Relaxed structures: Ni3In

In Ni3In, one In atom in 6 was replaced by Al, Ag or Sb. All runs used one cell of 24 atoms, in which the atoms and the lattice relaxed.

Al substituting for In in Ni3In (P63/mmc), 1 in 6, spin-polarized, relaxed in r2SCAN:
{"group": "R32", "cell": {"a": 9.076, "c": 12.5}, "sites": [["Al", "3b", 0, 0, 0.5], ["In", "6c", 0, 0, 0.1648], ["In", "9d", 0, 0.3316, 0], ["Ni", "9d", 0, 0.818, 0], ["Ni", "9e", 0, 0.5136, 0.5], ["Ni", "18f", 0.0022, 0.8306, 0.3364], ["Ni", "18f", 0.008, 0.5123, 0.1663]]}

Al substituting for In in Ni3In (P63/mmc), 1 in 6, spin-polarized, relaxed in PBEsol:
{"group": "R32", "cell": {"a": 9.042, "c": 12.453}, "sites": [["Al", "3b", 0, 0, 0.5], ["In", "6c", 0, 0, 0.165], ["In", "9d", 0, 0.3318, 0], ["Ni", "9d", 0, 0.8189, 0], ["Ni", "9e", 0, 0.5131, 0.5], ["Ni", "18f", 0.002, 0.8306, 0.3362], ["Ni", "18f", 0.0076, 0.5116, 0.1663]]}

Ag substituting for In in Ni3In (P63/mmc), 1 in 6, spin-polarized, relaxed in r2SCAN:
{"group": "R32", "cell": {"a": 9.139, "c": 12.541}, "sites": [["Ag", "3a", 0, 0, 0], ["In", "6c", 0, 0, 0.3353], ["In", "9e", 0, 0.3334, 0.5], ["Ni", "9d", 0, 0.5108, 0], ["Ni", "9e", 0, 0.8197, 0.5], ["Ni", "18f", 0.0007, 0.8255, 0.833], ["Ni", "18f", 0.0022, 0.5123, 0.6666]]}

Ag substituting for In in Ni3In (P63/mmc), 1 in 6, spin-polarized, relaxed in PBEsol:
{"group": "R32", "cell": {"a": 9.089, "c": 12.498}, "sites": [["Ag", "3a", 0, 0, 0], ["In", "6c", 0, 0, 0.3353], ["In", "9e", 0, 0.3332, 0.5], ["Ni", "9d", 0, 0.5105, 0], ["Ni", "9e", 0, 0.8201, 0.5], ["Ni", "18f", 0.0009, 0.8266, 0.8333], ["Ni", "18f", 0.0025, 0.5116, 0.6665]]}

Sb substituting for In in Ni3In (P63/mmc), 1 in 6, spin-polarized, relaxed in r2SCAN:
{"group": "R32", "cell": {"a": 9.137, "c": 12.555}, "sites": [["In", "6c", 0, 0, 0.1651], ["In", "9d", 0, 0.3312, 0], ["Ni", "9d", 0, 0.8199, 0], ["Ni", "9e", 0, 0.5114, 0.5], ["Ni", "18f", 0.0015, 0.8266, 0.3341], ["Ni", "18f", 0.0016, 0.5098, 0.1662], ["Sb", "3b", 0, 0, 0.5]]}

Sb substituting for In in Ni3In (P63/mmc), 1 in 6, spin-polarized, relaxed in PBEsol:
{"group": "R32", "cell": {"a": 9.1, "c": 12.508}, "sites": [["In", "6c", 0, 0, 0.3348], ["In", "9e", 0, 0.3313, 0.5], ["Ni", "9d", 0, 0.5109, 0], ["Ni", "9e", 0, 0.8206, 0.5], ["Ni", "18f", 0.0013, 0.8268, 0.8341], ["Ni", "18f", 0.0017, 0.5092, 0.6662], ["Sb", "3a", 0, 0, 0]]}
